Relaxed structures: BaCdF4

In BaCdF4, a fraction x of the Ba atoms was replaced by Sr. Every composition used one cell of 12 atoms with 2 of these sites, and the atoms and the lattice relaxed.

BaCdF4 (Cmc21), relaxed in WC (SIESTA) (doubtful: this method may have relaxed the cell to another structure than the given one):
{"group": "Cmc2_1", "cell": {"a": 4.394, "b": 15.945, "c": 5.518}, "sites": [["Ba", "4a", 0, 0.1663, 0.4933], ["Cd", "4a", 0, 0.416, 0.5191], ["F", "4a", 0, 0.0954, 0.9873], ["F", "4a", 0, 0.3002, 0.7462], ["F", "4a", 0, 0.3136, 0.2513], ["F", "4a", 0, 0.4522, 0.9243]]}

BaSrCd2F8 (Cm), unstable to distortion according to a learned potential, relaxed in PBEsol (our DFT code):
{"group": "Cm", "cell": {"a": 15.988, "b": 4.298, "c": 5.729, "beta": 90.72}, "sites": [["Ba", "2a", 0.1718, 0, 0.0266], ["Cd", "2a", 0.0822, 0.5, 0.4839], ["Cd", "2a", 0.4159, 0, 0.9793], ["F", "2a", 0.0462, 0.5, 0.0953], ["F", "2a", 0.1001, 0, 0.4657], ["F", "2a", 0.1829, 0.5, 0.7569], ["F", "2a", 0.2044, 0.5, 0.2739], ["F", "2a", 0.2971, 0, 0.7493], ["F", "2a", 0.3244, 0, 0.2642], ["F", "2a", 0.3984, 0.5, 0.9256], ["F", "2a", 0.455, 0, 0.5986], ["Sr", "2a", 0.3215, 0.5, 0.5377]]}

BaSrCd2F8 (Cm), unstable to distortion according to a learned potential, relaxed in WC (SIESTA):
{"group": "Cm", "cell": {"a": 15.95, "b": 4.314, "c": 5.488, "beta": 90.52}, "sites": [["Ba", "2a", 0.169, 0, 0.0177], ["Cd", "2a", 0.0822, 0.5, 0.49], ["Cd", "2a", 0.416, 0, 0.9812], ["F", "2a", 0.0486, 0.5, 0.079], ["F", "2a", 0.1028, 0, 0.5153], ["F", "2a", 0.1883, 0.5, 0.7566], ["F", "2a", 0.2017, 0.5, 0.2701], ["F", "2a", 0.2985, 0, 0.7476], ["F", "2a", 0.3186, 0, 0.2614], ["F", "2a", 0.4005, 0.5, 0.9367], ["F", "2a", 0.4511, 0, 0.5726], ["Sr", "2a", 0.3228, 0.5, 0.5288]]}

SrCdF4 (Cmc21), unstable to distortion according to a learned potential, relaxed in PBEsol (our DFT code):
{"group": "Cmc2_1", "cell": {"a": 4.221, "b": 16.095, "c": 5.575}, "sites": [["Cd", "4a", 0, 0.4179, 0.5134], ["F", "4a", 0, 0.1058, 0.0636], ["F", "4a", 0, 0.2954, 0.7388], ["F", "4a", 0, 0.3196, 0.2331], ["F", "4a", 0, 0.4531, 0.9111], ["Sr", "4a", 0, 0.1816, 0.4615]]}

SrCdF4 (Cmc21), unstable to distortion according to a learned potential, relaxed in WC (SIESTA) (doubtful: it relaxed to a cell whose proportions differ from the given one's by over 8%):
{"group": "Cmc2_1", "cell": {"a": 4.266, "b": 16.307, "c": 5.106}, "sites": [["Cd", "4a", 0, 0.4184, 0.4997], ["F", "4a", 0, 0.109, 0.9864], ["F", "4a", 0, 0.3032, 0.7439], ["F", "4a", 0, 0.308, 0.2394], ["F", "4a", 0, 0.4498, 0.9632], ["Sr", "4a", 0, 0.1796, 0.4888]]}
